Computed properties of MgHgSiGeAs4 (I-4)

This crystal was derived from MgHgSi2As4 (I-4) by replacing 50% of the Si by Ge in an ordered pattern.

Structure relaxed by HSE06 in our DFT code. Relaxed separately: r2SCAN (our DFT code) and the machine-learned potential PET-OMat-S.

Computing times, on virtual CPUs of a shared AMD EPYC server
Method | k-points | One run
HSE06 (our DFT code) | 6×6×6 | 93 s on 6 CPUs
r2SCAN (our DFT code) | 6×6×6 | 1.7 min on 1 CPU
r2SCAN+D3(BJ) (our DFT code) | 6×6×6 | 55 s on 1 CPU
MN12-SX (VASP) | 4×4×4 | not given
PET-OMat-S | n/a | under 1 s on 1 CPU
One run is the wall time to compute the 8-atom cell from scratch, at fixed geometry with those k-points, plus any analysis of its bands, orbitals and charges, which differs between methods.

Spin-orbit coupling is left out of the properties listed below, though the crystal holds Hg.

Property | HSE06 | r2SCAN | PET-OMat-S
Band gap (eV) | 1.06 | 0.74 | n/a
Formation energy (eV/atom) | −0.220 | −0.214 | −0.126
Volume per atom (Å³) | 24.33 | 24.33 | 25.26
Bulk modulus (GPa) | n/a | n/a | 54
Harmonic-mean electron mass (m_e) | n/a | 0.065 | n/a
Harmonic-mean hole mass (m_e) | n/a | 0.14 | n/a

In HSE06 the gap is direct. Local-orbital optB88-vdW in the program SIESTA disagrees on the band gap, giving 0.00 eV. optPBE-vdW typically makes a semiconductor's gap 1.0 eV too narrow. OptPBE-vdW in the program VASP disagrees on the band gap, giving 0.03 eV.

At 0 K, HSE06 finds no imaginary vibration at the zone centre.

data_MgHgSiGeAs4
_symmetry_space_group_name_H-M 'I-4'
_symmetry_Int_Tables_number 82
_cell_length_a 5.92
_cell_length_b 5.92
_cell_length_c 11.106
_cell_angle_alpha 90
_cell_angle_beta 90
_cell_angle_gamma 90
loop_
_atom_site_label
_atom_site_fract_x
_atom_site_fract_y
_atom_site_fract_z
Mg1 0 0 0
Ge1 0 0 0.5
Si1 0 0.5 0.25
As1 0.2175 0.2593 0.3741
Hg1 0.5 0 0.25

Mg has 4 As at 2.60 Å; Si has 4 As at 2.36 Å; Hg has 4 As at 2.66 Å.